Relaxed structures: HfN

In HfN, every N atom was replaced by C or P. Each began in the structure of HfN, and the atoms and the lattice relaxed within its symmetry.

HfN (P63/mmc), relaxed in PBE (VASP):
{"group": "P6_3/mmc", "cell": {"a": 3.149, "c": 5.652}, "sites": [["Hf", "2a", 0, 0, 0], ["N", "2d", "1/3", "2/3", 0.75]]}

HfC (P63/mmc), relaxed in PBE (VASP):
{"group": "P6_3/mmc", "cell": {"a": 3.263, "c": 5.759}, "sites": [["C", "2d", "1/3", "2/3", 0.75], ["Hf", "2a", 0, 0, 0]]}

HfP (P63/mmc), relaxed in PBE (VASP):
{"group": "P6_3/mmc", "cell": {"a": 3.644, "c": 6.417}, "sites": [["Hf", "2a", 0, 0, 0], ["P", "2d", "1/3", "2/3", 0.75]]}

HfC (P63/mmc), held on the lattice of HfN, relaxed in PBE (VASP):
{"group": "P6_3/mmc", "cell": {"a": 3.149, "c": 5.652}, "sites": [["C", "2d", "1/3", "2/3", 0.75], ["Hf", "2a", 0, 0, 0]]}
